Relaxed structures: GaAlNP

In strained GaAlNP, one Ga atom in 9 was replaced by Sn or Pb. All runs used one cell of 36 atoms, in which the atoms and the lattice normal to the strained plane relaxed.

GaAlNP (P3m1), under +2% of biaxial strain in the (0001) plane (on the ordered crystal's own axes), relaxed in PBEsol (VASP):
{"group": "P3m1", "cell": {"a": 3.526, "c": 5.745}, "sites": [["Al", "1a", 0, 0, 0.5432], ["Ga", "1b", "1/3", "2/3", 0.9609], ["N", "1b", "1/3", "2/3", 0.6171], ["P", "1a", 0, 0, 0.1288]]}

Sn substituting for Ga in GaAlNP (P3m1), under +2% of biaxial strain in the (0001) plane (on the ordered crystal's own axes), 1 in 9, relaxed in PBEsol (VASP):
{"group": "R3m", "cell": {"a": 10.579, "c": 17.437}, "sites": [["Al", "9b", 0.2204, 0.4408, 0.2905], ["Al", "9b", 0.2213, 0.1107, 0.2919], ["Al", "9b", 0.2217, 0.4435, 0.6285], ["Ga", "3a", 0, 0, 0.0975], ["Ga", "3a", 0, 0, 0.4297], ["Ga", "18c", 0.0012, 0.3366, 0.763], ["N", "3a", 0, 0, 0.3162], ["N", "3a", 0, 0, 0.6475], ["N", "3a", 0, 0, 0.9835], ["N", "18c", 0.0004, 0.3324, 0.3168], ["P", "9b", 0.2139, 0.4278, 0.4914], ["P", "9b", 0.2215, 0.1107, 0.4866], ["P", "9b", 0.222, 0.4439, 0.8201], ["Sn", "3a", 0, 0, 0.7696]]}

Pb substituting for Ga in GaAlNP (P3m1), under +2% of biaxial strain in the (0001) plane (on the ordered crystal's own axes), 1 in 9, relaxed in PBEsol (VASP):
{"group": "R3m", "cell": {"a": 10.579, "c": 17.514}, "sites": [["Al", "9b", 0.2213, 0.4426, 0.6287], ["Al", "9b", 0.2214, 0.1107, 0.2917], ["Al", "9b", 0.2217, 0.4434, 0.2884], ["Ga", "3a", 0, 0, 0.0981], ["Ga", "3a", 0, 0, 0.4295], ["Ga", "18c", 0.0012, 0.3363, 0.7628], ["N", "3a", 0, 0, 0.3159], ["N", "3a", 0, 0, 0.6421], ["N", "3a", 0, 0, 0.9842], ["N", "18c", 0.0002, 0.3348, 0.9838], ["P", "9b", 0.209, 0.418, 0.4943], ["P", "9b", 0.2217, 0.4433, 0.8203], ["P", "9b", 0.2222, 0.1111, 0.4856], ["Pb", "3a", 0, 0, 0.7734]]}
